Relaxed structures: Sc2InAlC

The amount of Zn in Sc2InAlC was varied, by putting it in place of one In atom in cells of 40 and 20 atoms. In each cell the atoms and the lattice relaxed.

Sc2InAlC (P4/mmm), relaxed in PBEsol (our DFT code):
{"group": "P4/mmm", "cell": {"a": 4.559, "c": 4.002}, "sites": [["Al", "1c", 0.5, 0.5, 0], ["C", "1d", 0.5, 0.5, 0.5], ["In", "1a", 0, 0, 0], ["Sc", "2e", 0, 0.5, 0.5]]}

Sc2InAlC (P4/mmm), relaxed in BEEF-vdW (VASP):
{"group": "P4/mmm", "cell": {"a": 4.626, "c": 4.026}, "sites": [["Al", "1c", 0.5, 0.5, 0], ["C", "1d", 0.5, 0.5, 0.5], ["In", "1a", 0, 0, 0], ["Sc", "2e", 0, 0.5, 0.5]]}

Sc2InAlC (P4/mmm), relaxed in r2SCAN+rVV10 (our DFT code):
{"group": "P4/mmm", "cell": {"a": 4.596, "c": 3.997}, "sites": [["Al", "1c", 0.5, 0.5, 0], ["C", "1d", 0.5, 0.5, 0.5], ["In", "1a", 0, 0, 0], ["Sc", "2e", 0, 0.5, 0.5]]}

Sc2InAlC (P4/mmm), relaxed in HSE06 (our DFT code):
{"group": "P4/mmm", "cell": {"a": 4.594, "c": 4.016}, "sites": [["Al", "1c", 0.5, 0.5, 0], ["C", "1d", 0.5, 0.5, 0.5], ["In", "1a", 0, 0, 0], ["Sc", "2e", 0, 0.5, 0.5]]}

Sc2InAlC (P4/mmm), relaxed in HSEsol (our DFT code):
{"group": "P4/mmm", "cell": {"a": 4.555, "c": 3.994}, "sites": [["Al", "1c", 0.5, 0.5, 0], ["C", "1d", 0.5, 0.5, 0.5], ["In", "1a", 0, 0, 0], ["Sc", "2e", 0, 0.5, 0.5]]}

Sc2InAlC (P4/mmm), relaxed in LDA (CP2K):
{"group": "P4/mmm", "cell": {"a": 4.518, "c": 3.939}, "sites": [["Al", "1c", 0.5, 0.5, 0], ["C", "1d", 0.5, 0.5, 0.5], ["In", "1a", 0, 0, 0], ["Sc", "2e", 0, 0.5, 0.5]]}

Zn substituting for In in Sc2InAlC (P4/mmm), 12.5% Zn, relaxed in r2SCAN (our DFT code):
{"group": "I4/mmm", "cell": {"a": 9.208, "c": 15.938}, "sites": [["Al", "8f", 0.25, 0.25, 0.25], ["Al", "8h", 0.2471, 0.2471, 0], ["C", "16m", 0.2499, 0.2499, 0.125], ["In", "2b", 0, 0, 0.5], ["In", "4c", 0, 0.5, 0], ["In", "4d", 0, 0.5, 0.25], ["In", "4e", 0, 0, 0.2492], ["Sc", "16n", 0, 0.2467, 0.1229], ["Sc", "16n", 0, 0.2501, 0.3752], ["Zn", "2a", 0, 0, 0]]}

Zn substituting for In in Sc2InAlC (P4/mmm), 12.5% Zn, relaxed in PBEsol (our DFT code):
{"group": "I4/mmm", "cell": {"a": 9.106, "c": 15.943}, "sites": [["Al", "8f", 0.25, 0.25, 0.25], ["Al", "8h", 0.2469, 0.2469, 0], ["C", "16m", 0.2499, 0.2499, 0.125], ["In", "2b", 0, 0, 0.5], ["In", "4c", 0, 0.5, 0], ["In", "4d", 0, 0.5, 0.25], ["In", "4e", 0, 0, 0.2493], ["Sc", "16n", 0, 0.2469, 0.1229], ["Sc", "16n", 0, 0.2501, 0.3752], ["Zn", "2a", 0, 0, 0]]}

Zn substituting for In in Sc2InAlC (P4/mmm), 12.5% Zn, relaxed in BEEF-vdW (VASP):
{"group": "I4/mmm", "cell": {"a": 9.241, "c": 16.032}, "sites": [["Al", "8f", 0.25, 0.25, 0.25], ["Al", "8h", 0.247, 0.247, 0], ["C", "16m", 0.25, 0.25, 0.125], ["In", "2b", 0, 0, 0.5], ["In", "4c", 0, 0.5, 0], ["In", "4d", 0, 0.5, 0.25], ["In", "4e", 0, 0, 0.2492], ["Sc", "16n", 0, 0.2467, 0.1228], ["Sc", "16n", 0, 0.25, 0.3751], ["Zn", "2a", 0, 0, 0]]}

Zn substituting for In in Sc2InAlC (P4/mmm), 12.5% Zn, relaxed in r2SCAN+rVV10 (our DFT code):
{"group": "I4/mmm", "cell": {"a": 9.181, "c": 15.914}, "sites": [["Al", "8f", 0.25, 0.25, 0.25], ["Al", "8h", 0.247, 0.247, 0], ["C", "16m", 0.25, 0.25, 0.125], ["In", "2b", 0, 0, 0.5], ["In", "4c", 0, 0.5, 0], ["In", "4d", 0, 0.5, 0.25], ["In", "4e", 0, 0, 0.2492], ["Sc", "16n", 0, 0.2467, 0.1229], ["Sc", "16n", 0, 0.2501, 0.3752], ["Zn", "2a", 0, 0, 0]]}

Zn substituting for In in Sc2InAlC (P4/mmm), 12.5% Zn, relaxed in HSE06 (our DFT code):
{"group": "I4/mmm", "cell": {"a": 9.184, "c": 15.978}, "sites": [["Al", "8f", 0.25, 0.25, 0.25], ["Al", "8h", 0.2464, 0.2464, 0], ["C", "16m", 0.25, 0.25, 0.125], ["In", "2b", 0, 0, 0.5], ["In", "4c", 0, 0.5, 0], ["In", "4d", 0, 0.5, 0.25], ["In", "4e", 0, 0, 0.2491], ["Sc", "16n", 0, 0.2474, 0.1232], ["Sc", "16n", 0, 0.2499, 0.3753], ["Zn", "2a", 0, 0, 0]]}

Zn substituting for In in Sc2InAlC (P4/mmm), 12.5% Zn, relaxed in HSEsol (our DFT code):
{"group": "I4/mmm", "cell": {"a": 9.105, "c": 15.897}, "sites": [["Al", "8f", 0.25, 0.25, 0.25], ["Al", "8h", 0.2465, 0.2465, 0], ["C", "16m", 0.2499, 0.2499, 0.125], ["In", "2b", 0, 0, 0.5], ["In", "4c", 0, 0.5, 0], ["In", "4d", 0, 0.5, 0.25], ["In", "4e", 0, 0, 0.2492], ["Sc", "16n", 0, 0.2473, 0.1232], ["Sc", "16n", 0, 0.25, 0.3753], ["Zn", "2a", 0, 0, 0]]}

Zn substituting for In in Sc2InAlC (P4/mmm), 25% Zn, relaxed in r2SCAN (our DFT code):
{"group": "I4/mmm", "cell": {"a": 9.195, "c": 7.937}, "sites": [["Al", "8h", 0.2498, 0.2498, 0], ["C", "8f", 0.25, 0.25, 0.25], ["In", "2b", 0, 0, 0.5], ["In", "4c", 0, 0.5, 0], ["Sc", "16n", 0, 0.2466, 0.2444], ["Zn", "2a", 0, 0, 0]]}

Zn substituting for In in Sc2InAlC (P4/mmm), 25% Zn, relaxed in PBEsol (our DFT code):
{"group": "I4/mmm", "cell": {"a": 9.095, "c": 7.942}, "sites": [["Al", "8h", 0.2498, 0.2498, 0], ["C", "8f", 0.25, 0.25, 0.25], ["In", "2b", 0, 0, 0.5], ["In", "4c", 0, 0.5, 0], ["Sc", "16n", 0, 0.2468, 0.2445], ["Zn", "2a", 0, 0, 0]]}

Zn substituting for In in Sc2InAlC (P4/mmm), 25% Zn, relaxed in BEEF-vdW (VASP):
{"group": "I4/mmm", "cell": {"a": 9.229, "c": 7.985}, "sites": [["Al", "8h", 0.2499, 0.2499, 0.5], ["C", "8f", 0.25, 0.25, 0.25], ["In", "2b", 0, 0, 0.5], ["In", "4c", 0, 0.5, 0], ["Sc", "16n", 0, 0.2466, 0.2442], ["Zn", "2a", 0, 0, 0]]}

Zn substituting for In in Sc2InAlC (P4/mmm), 25% Zn, relaxed in r2SCAN+rVV10 (our DFT code):
{"group": "I4/mmm", "cell": {"a": 9.169, "c": 7.925}, "sites": [["Al", "8h", 0.2499, 0.2499, 0], ["C", "8f", 0.25, 0.25, 0.25], ["In", "2b", 0, 0, 0.5], ["In", "4c", 0, 0.5, 0], ["Sc", "16n", 0, 0.2466, 0.2444], ["Zn", "2a", 0, 0, 0]]}

Zn substituting for In in Sc2InAlC (P4/mmm), 25% Zn, relaxed in HSE06 (our DFT code):
{"group": "I4/mmm", "cell": {"a": 9.171, "c": 7.966}, "sites": [["Al", "8h", 0.2488, 0.2488, 0], ["C", "8f", 0.25, 0.25, 0.25], ["In", "2b", 0, 0, 0.5], ["In", "4c", 0, 0.5, 0], ["Sc", "16n", 0, 0.2471, 0.2456], ["Zn", "2a", 0, 0, 0]]}

Zn substituting for In in Sc2InAlC (P4/mmm), 25% Zn, relaxed in HSEsol (our DFT code):
{"group": "I4/mmm", "cell": {"a": 9.093, "c": 7.923}, "sites": [["Al", "8h", 0.2488, 0.2488, 0], ["C", "8f", 0.25, 0.25, 0.25], ["In", "2b", 0, 0, 0.5], ["In", "4c", 0, 0.5, 0], ["Sc", "16n", 0, 0.2471, 0.2456], ["Zn", "2a", 0, 0, 0]]}

Zn substituting for In in Sc2InAlC (P4/mmm), 25% Zn, relaxed in LDA (CP2K):
{"group": "I4/mmm", "cell": {"a": 9.014, "c": 7.812}, "sites": [["Al", "8h", 0.25, 0.25, 0.5], ["C", "8f", 0.25, 0.25, 0.25], ["In", "2b", 0, 0, 0.5], ["In", "4c", 0, 0.5, 0], ["Sc", "16n", 0, 0.2466, 0.2443], ["Zn", "2a", 0, 0, 0]]}
